Cubic TlZnLaMoO6 from first principles

This crystal was derived from KMgLaWO6 (F-43m) by replacing W by Mo, then replacing K by Tl, then replacing Mg by Zn.

Structure relaxed by PBE in the program GPAW. Also run on that structure: AM05 (VASP). Relaxed separately: the machine-learned potential PET-OMat-S.

Computing times, on virtual CPUs of a shared server
Method | k-points | One run
PBE (GPAW) | 7×7×7 | 2.9 min on 4 CPUs
AM05 (VASP) | 7×7×7 | not given
PET-OMat-S | n/a | under 1 s on 1 CPU
One run is the wall time to compute the 10-atom cell from scratch, at fixed geometry with those k-points, plus any analysis of its bands, orbitals and charges, which differs between methods.

A machine-learned potential finds that this structure, once disturbed, distorts and gains at least 46 meV per atom. Spin-orbit coupling is left out of the properties listed below, though the crystal holds Tl.

The crystal is cubic (F-43m). Its primitive cell in POSCAR format:
TlZnLaMoO6
1.0
0 4.0208 4.0208
4.0208 0 4.0208
4.0208 4.0208 0
O Zn Tl La Mo
6 1 1 1 1
Direct
0.7395 0.2605 0.2605
0.2605 0.7395 0.7395
0.2605 0.7395 0.2605
0.7395 0.2605 0.7395
0.2605 0.2605 0.7395
0.7395 0.7395 0.2605
0 0 0
0.25 0.25 0.25
0.75 0.75 0.75
0.5 0.5 0.5

Zn has 6 O at 2.10 Å; Mo has 6 O at 1.93 Å.

At 0 K, PET-OMat-S finds it unstable, with imaginary vibration at the zone centre (down to 196i cm⁻¹).

Property | Method and value
Band gap (eV) | PBE gives 1.33, AM05 gives 1.37
Formation energy (eV/atom) | PBE gives −1.933
Volume per atom (Å³) | PBE gives 13.00, PET-OMat-S gives 13.07
Harmonic-mean electron mass (m_e) | AM05 gives 1.222
Harmonic-mean hole mass (m_e) | AM05 gives 1.09

In PBE the gap is indirect; the valence edge is mainly Tl s, O p and Mo d; the conduction edge is mainly Mo d.